Relaxed structures: InAlN2

One point defect at a time was put into InAlN2: Al vacancy; In vacancy; In interstitial. The perfect cell has 36 atoms. Its lattice was held, and the atoms relaxed.

A neutral In vacancy in InAlN2 (P3m1), 36-atom cell, relaxed in PBEsol (Quantum ESPRESSO):
{"group": "R3m", "cell": {"a": 9.912, "c": 16.326}, "sites": [["Al", "9b", 0.2195, 0.1097, 0.9439], ["Al", "9b", 0.2199, 0.1099, 0.2787], ["Al", "9b", 0.2216, 0.4431, 0.2792], ["In", "3a", 0, 0, 0.4466], ["In", "3a", 0, 0, 0.7769], ["In", "18c", 0.0007, 0.3261, 0.1131], ["N", "3a", 0, 0, 0.257], ["N", "3a", 0, 0, 0.5804], ["N", "3a", 0, 0, 0.9089], ["N", "9b", 0.2203, 0.4406, 0.3949], ["N", "9b", 0.2205, 0.1102, 0.0574], ["N", "9b", 0.2221, 0.1111, 0.3943], ["N", "18c", 0.0006, 0.3338, 0.9122]]}

A neutral In interstitial in InAlN2 (P3m1), 36-atom cell, relaxed in PBEsol (Quantum ESPRESSO):
37
Lattice="4.9561 -2.8614 5.4421 0 -5.7228 -5.4421 4.9561 2.8614 -5.4421" pbc="T T T"
Al 4.998 -2.852 -8.115
N 5.063 -2.832 -6.261
In 4.982 -4.77 -5.451
In 1.746 -4.873 -5.42
In 8.314 -4.752 -5.415
In 3.404 -1.898 -5.435
In 6.764 -1.934 -5.361
In 5.094 0.947 -5.376
N 1.738 -4.848 -3.258
N 4.981 -4.744 -3.275
N 3.247 -1.866 -3.289
N 6.407 -1.804 -3.312
N 8.156 -4.693 -3.191
N 4.924 0.987 -3.219
Al 4.803 -2.778 -2.884
In 9.484 -2.647 -2.907
Al 6.626 -5.79 -2.725
Al 3.321 -5.694 -2.682
Al 6.601 0.058 -2.679
Al 1.972 -3.075 -2.567
Al 3.317 -0.008 -2.65
Al 7.08 -3.186 -2.192
N 5.435 -2.959 -1.171
N 6.791 -5.827 -0.872
N 3.403 -5.717 -0.843
N 8.303 -2.797 -0.834
N 3.401 -0.172 -0.797
N 6.658 0.011 -0.814
N 1.849 -2.872 -0.733
In 5.138 -4.791 -0.222
In 3.541 -2.07 0.183
In 6.651 -1.821 0.168
N 4.422 -3.75 1.384
N 6.651 -1.885 2.275
N 3.187 -1.733 2.321
Al 4.881 -2.585 2.734
N 4.997 -2.894 4.581
